Relaxed structures: In5PAs4

In In5PAs4, every P atom was replaced by N or Sb. Each began in the structure of In5PAs4, and the atoms and the lattice relaxed within its symmetry.

In5PAs4 (I-4m2), relaxed in vdW-DF (SIESTA):
{"group": "I-4m2", "cell": {"a": 4.436, "c": 31.267}, "sites": [["As", "4e", 0, 0, 0.1992], ["As", "4e", 0, 0, 0.4022], ["In", "2c", 0, 0.5, 0.25], ["In", "4f", 0, 0.5, 0.0472], ["In", "4f", 0, 0.5, 0.6485], ["P", "2a", 0, 0, 0]]}

In5NAs4 (I-4m2), relaxed in PBEsol (Quantum ESPRESSO):
{"group": "I-4m2", "cell": {"a": 4.166, "c": 28.917}, "sites": [["As", "4e", 0, 0, 0.1956], ["As", "4e", 0, 0, 0.4128], ["In", "2c", 0, 0.5, 0.25], ["In", "4f", 0, 0.5, 0.0331], ["In", "4f", 0, 0.5, 0.6411], ["N", "2a", 0, 0, 0]]}

In5NAs4 (I-4m2), relaxed in vdW-DF (SIESTA):
{"group": "I-4m2", "cell": {"a": 4.313, "c": 30.178}, "sites": [["As", "4e", 0, 0, 0.1959], ["As", "4e", 0, 0, 0.4117], ["In", "2c", 0, 0.5, 0.25], ["In", "4f", 0, 0.5, 0.0346], ["In", "4f", 0, 0.5, 0.6418], ["N", "2a", 0, 0, 0]]}

In5SbAs4 (I-4m2), relaxed in vdW-DF (SIESTA):
{"group": "I-4m2", "cell": {"a": 4.54, "c": 31.965}, "sites": [["As", "4e", 0, 0, 0.2014], ["As", "4e", 0, 0, 0.3958], ["In", "2c", 0, 0.5, 0.25], ["In", "4f", 0, 0.5, 0.0554], ["In", "4f", 0, 0.5, 0.6529], ["Sb", "2a", 0, 0, 0]]}
